Relaxed structures: PbS

Shear strain was applied to PbS between [001] and [110]. The strain is the decrease of the right angle between them, in hundredths of a radian. Only the atoms relaxed in the strained cells.

PbS (Fm-3m), +1.2% shear strain between [001] and [110], relaxed in PBE:
{"group": "C2/m", "cell": {"a": 7.317, "b": 4.249, "c": 4.249, "beta": 124.81}, "sites": [["Pb", "2a", 0, 0, 0], ["S", "2d", 0, 0.5, 0.5]]}

PbS (Fm-3m), +2.4% shear strain between [001] and [110], relaxed in PBE:
{"group": "C2/m", "cell": {"a": 7.276, "b": 4.249, "c": 4.249, "beta": 124.35}, "sites": [["Pb", "2a", 0, 0, 0], ["S", "2d", 0, 0.5, 0.5]]}

PbS (Fm-3m), +3.6% shear strain between [001] and [110], relaxed in PBE:
{"group": "C2/m", "cell": {"a": 7.234, "b": 4.249, "c": 4.249, "beta": 123.88}, "sites": [["Pb", "2a", 0, 0, 0], ["S", "2d", 0, 0.5, 0.5]]}
